Relaxed structures: MoReS4

In a sheet of MoReS4, every Mo atom was replaced by Nb or W. Each began in the structure of MoReS4, and the atoms and the in-plane lattice relaxed within its symmetry.

A sheet of MoReS4, relaxed in PBEsol (GPAW):
12
Lattice="6.3033 0 0 0 5.37 0 0 0 16.2682" pbc="T T F"
S 5.532 0.433 6.497
S 0.771 3.118 6.497
S 2.409 0.469 6.641
S 3.895 3.154 6.641
Re 4.095 1.294 8.135
Mo 0.711 1.368 8.135
Re 2.209 3.979 8.135
Mo 5.592 4.053 8.135
S 2.409 0.469 9.629
S 3.895 3.154 9.629
S 5.532 0.433 9.773
S 0.771 3.118 9.773

A sheet of NbReS4, relaxed in PBEsol (GPAW):
12
Lattice="6.3425 0 0 0 5.4851 0 0 0 16.2932" pbc="T T F"
S 2.434 0.418 6.595
S 5.519 0.494 6.565
S 0.824 3.236 6.565
S 3.909 3.16 6.595
Nb 0.82 1.376 8.147
Re 3.962 1.363 8.147
Re 2.381 4.105 8.147
Nb 5.522 4.119 8.147
S 2.434 0.418 9.698
S 5.519 0.494 9.729
S 0.824 3.236 9.729
S 3.909 3.16 9.698

A sheet of WReS4, relaxed in PBEsol (GPAW):
12
Lattice="6.2964 0 0 0 5.381 0 0 0 16.2795" pbc="T T F"
S 5.541 0.43 6.502
S 0.755 3.12 6.502
S 2.42 0.472 6.634
S 3.876 3.163 6.634
Re 4.103 1.309 8.14
W 0.733 1.363 8.14
Re 2.193 3.999 8.14
W 5.563 4.054 8.14
S 2.42 0.472 9.645
S 3.876 3.163 9.645
S 5.541 0.43 9.778
S 0.755 3.12 9.778
